Relaxed structures: NbPO5

In NbPO5, one Nb atom in 4 was replaced by Zr or Hf. All runs used one cell of 28 atoms, in which the atoms and the lattice relaxed.

Zr substituting for Nb in NbPO5 (P4/nmm), 1 in 4, spin-polarized, relaxed in PBEsol (VASP):
{"group": "I4mm", "cell": {"a": 9.193, "c": 8.128}, "sites": [["Nb", "2a", 0, 0, 0.1344], ["Nb", "4b", 0, 0.5, 0.3618], ["O", "2a", 0, 0, 0.357], ["O", "2a", 0, 0, 0.8767], ["O", "4b", 0, 0.5, 0.1437], ["O", "8c", 0.1513, 0.1513, 0.1068], ["O", "8c", 0.1571, 0.1571, 0.6088], ["O", "16e", 0.1509, 0.3466, 0.8912], ["P", "8c", 0.2485, 0.2485, 0.9985], ["Zr", "2a", 0, 0, 0.6348]]}

Hf substituting for Nb in NbPO5 (P4/nmm), 1 in 4, spin-polarized, relaxed in PBEsol (VASP):
{"group": "I4mm", "cell": {"a": 9.183, "c": 8.085}, "sites": [["Hf", "2a", 0, 0, 0.631], ["Nb", "2a", 0, 0, 0.1335], ["Nb", "4b", 0, 0.5, 0.3622], ["O", "2a", 0, 0, 0.3581], ["O", "2a", 0, 0, 0.8751], ["O", "4b", 0, 0.5, 0.1426], ["O", "8c", 0.1517, 0.1517, 0.1078], ["O", "8c", 0.1559, 0.1559, 0.6091], ["O", "16e", 0.1512, 0.3468, 0.8911], ["P", "8c", 0.2491, 0.2491, 0.9991]]}
